Magnetic moments of MnPdP2O7 (C2/c)

The starting structure is that of PdHgP2O7 (C2/c), with Hg replaced by Mn.

Method
VASP relaxed the atoms and the lattice in PBE+U, with PBE PAW potentials (O, P, Mn_pv, Pd), a 520 eV cutoff, Gaussian smearing of 0.05 eV, U = 3.9 eV on Mn d and 5×5×3 k-points along the computed cell's own vectors. r2SCAN was run once at that geometry, with no U, from the same starting spins. The spins are collinear and spin–orbit coupling is left out, so no moment has an orbital part. An atom's moment is the part within a sphere round it, so the atoms' moments needn't add up to the cell's. In a test, such moments on V to Ni lay typically 0.2 to 0.4 μB from measured ordered moments. In a test, a search of spin orders like the one below ended with antiparallel spins for three in four known antiferromagnets, and with parallel ones for seven in eight ferromagnets.

Computing times, on virtual CPUs of a shared Intel Xeon server
Method | k-points | Work | Runs | Total CPU time
PBE+U (VASP) | 5×5×3 | 1 cell of 22 atoms, relaxed | 4 | 2.3 h
r2SCAN (VASP) | 5×5×3 | 1 cell of 22 atoms, fixed geometry | 1 | 76 min
A total includes any relaxation, mostly from another method's geometry, and further runs for band edges, spin states, other properties or references, whose cells and meshes can differ.

The PBE+U formation energy is against the pure elements, each relaxed by the same method but with no U on Mn. It includes the fitted corrections of Wang et al. (2021) that the Materials Project uses: −0.687 eV for each O and −1.668 eV for each Mn. In a test on known compounds, such values lay typically 0.05 eV per atom from measured enthalpies, and over 0.18 in one case of ten. It doesn't show whether the crystal is stable against other compounds.

Results
Net spin moment of the 22-atom cell: PBE+U gives 10.00 μB, r2SCAN gives 9.99 μB
Formation energy: PBE+U gives −2.262 eV/atom
Volume: PBE+U gives 14.22 Å³ per atom

In PBE+U the state given has parallel spins, and a gap at the computed k-points. Its spins started with sizes of 5 μB on Mn. The crystal was first relaxed from a start with parallel spins, and one other pattern of signs was then tried at that geometry. The first state is the one given. The other had antiparallel spins that cancel, and lay within 1 meV per atom of Mn of it, above or below. So small a difference leaves the true order open. The relaxation kept the symmetry of the atoms and their starting spins. Any distortions of under 0.02 Å were then averaged out.

Structure
The crystal is monoclinic, C2/c (No. 15), with a = 13.409 Å, b = 5.309 Å, c = 8.986 Å, β = 102.1°. These and the sites are of the conventional cell, and the computed one has 22 atoms.

Element | Site | Position | Spin moment in PBE+U (μB) | Spin moment in r2SCAN (μB)
O | 8f | 0.1074, 0.0836, 0.3752 | 0.01 | 0.01
O | 4e | 0, 0.4569, 1/4 | 0.00 | 0.01
O | 8f | 0.3091, 0.0048, 0.1717 | 0.01 | 0.02
O | 8f | 0.1140, 0.2338, 0.1057 | 0.01 | 0.02
P | 8f | 0.1089, 0.3150, 0.2711 | 0.01 | 0.01
Mn | 4c | 1/4, 1/4, 0 | 4.65 | 4.59
Pd | 4a | 0, 0, 0 | 0.02 | 0.03